Crystal record: HfTi3MoSe10 (P3m1)

The starting structure is that of HfTi4Se10 (P-3m1), with 1/4 of the Ti replaced by Mo in one ordered arrangement.

VASP relaxed the cell in rev-vdW-DF2, with PBE PAW potentials (Ti_sv, Se, Mo_sv, Hf_pv), a 450 eV cutoff, Gaussian smearing of 0.1 eV.

Computing times, on virtual CPUs of a shared Intel Xeon server
Method | k-points | One run
rev-vdW-DF2 (VASP) | 10×10×1 | not given
r2SCAN+rVV10 (VASP) | 10×10×1 | not given
MS-B86bl (VASP) | 10×10×1 | not given
HSE06 (VASP) | 6×6×1 | not given
PBEsol+DMFT (w2dynamics) | 12×12×1 | 19 min on 16 CPUs
One run is the wall time to compute the 15-atom cell from scratch, at fixed geometry with those k-points, plus any analysis of its bands, orbitals and charges, which differs between methods. DMFT's k-points and times are for primitive cells, which can have fewer atoms, and one run covers its bands and all the iterations of its loop.

A machine-learned potential finds that this structure, once disturbed, distorts and gains at least 30 meV per atom.

Property | rev-vdW-DF2
Formation energy (eV/atom) | −1.026
Volume per atom (Å³) | 21.71

It has no band gap in rev-vdW-DF2. The tight-binding model GFN1-xTB has no result, as it failed a test of convergence. Dynamical mean-field theory (PBEsol+DMFT in w2dynamics; U = 3.2 eV and J = 0.53 eV on Mo d; U = 3.7 eV and J = 0.57 eV on Ti d; a static U of 3 eV on Se p) describes the paramagnet at 600 K. Such results depend on U and J, and some true Mott insulators stay metals. The paramagnet is a Fermi liquid. It has a mass enhancement of 1.1 and no large unscreened d moment.

The crystal is trigonal (P3m1). Its primitive cell in POSCAR format:
HfTi3MoSe10
1.0
3.5295 0 0
-1.7648 3.0567 0
0 0 30.1907
Ti Se Mo Hf
3 10 1 1
Direct
0 0 0.2966
0 0 0.0984
0 0 0.7037
0.6667 0.3333 0.2454
0.6667 0.3333 0.0469
0.6667 0.3333 0.8484
0.6667 0.3333 0.6528
0.6667 0.3333 0.4448
0.3333 0.6667 0.1493
0.3333 0.6667 0.9539
0.3333 0.6667 0.7551
0.3333 0.6667 0.5557
0.3333 0.6667 0.3477
0 0 0.9011
0 0 0.5002

Hf has 6 Se at 2.64 Å; Ti has 6 Se at 2.55 to 2.56 Å; Mo has 6 Se at 2.59 Å.